Pb4Bi2PN (Amm2)

This crystal was built from Sr4In2PN (Amm2; itself made from Ca2AuN by substitution) by replacing In by Bi, then replacing Sr by Pb.

We optimised the atoms and lattice with plane-wave r2SCAN in our DFT code, keeping the symmetry. For comparison we relaxed it with the machine-learned potential PET-MAD-S 1.6.

Computing times, on virtual CPUs of a shared Intel Xeon (Granite Rapids) server
Method | k-points | One run
r2SCAN (our DFT code) | 11×8×11 | 76 s on 8 CPUs
r2SCAN (VASP) | 11×8×11 | not given
r2SCAN+SOC (our DFT code) | 11×8×11 | 11 min on 8 CPUs
PET-MAD-S 1.6 | n/a | under 1 s on 1 CPU
One run is the wall time to compute the 8-atom cell from scratch, at fixed geometry with those k-points, plus any analysis of its bands, orbitals and charges, which differs between methods.

A machine-learned potential finds that this structure, once disturbed, distorts and gains at least 41 meV per atom. The density of states is a broadened average over interpolated bands, and can be 20% or more from the value at the Fermi level itself. The formation energy's elemental references include orthorhombic P.

The crystal is orthorhombic (Amm2). Its primitive cell in fractional coordinates:
a, b, c = 3.584, 5.449, 11.28 Å; α, β, γ = 90°, 99.14°, 90°
N 0.2025 0.5 0.4051
P 0.8015 0 0.6029
Pb 0.3978 0 0.7957
Pb 0.6214 0.5 0.2427
Pb 0.1981 0 0.3961
Pb 0.7757 0.5 0.5514
Bi 0.9592 0.5 0.9184
Bi 0.0439 0 0.0877

At 0 K, PET-MAD-S 1.6 finds it unstable, with imaginary vibration at the zone centre (down to 159i cm⁻¹). In r2SCAN it is unstable against its elements.

Property | Method and value
Formation energy (eV/atom) | r2SCAN gives 0.279, PET-MAD-S 1.6 gives 0.265
Volume per atom (Å³) | r2SCAN gives 27.18, PET-MAD-S 1.6 gives 27.44
Density of states at E_F (states/eV per atom) | r2SCAN gives 0.47

It has no band gap in r2SCAN, and the states at the Fermi level are mainly Bi p and Pb p.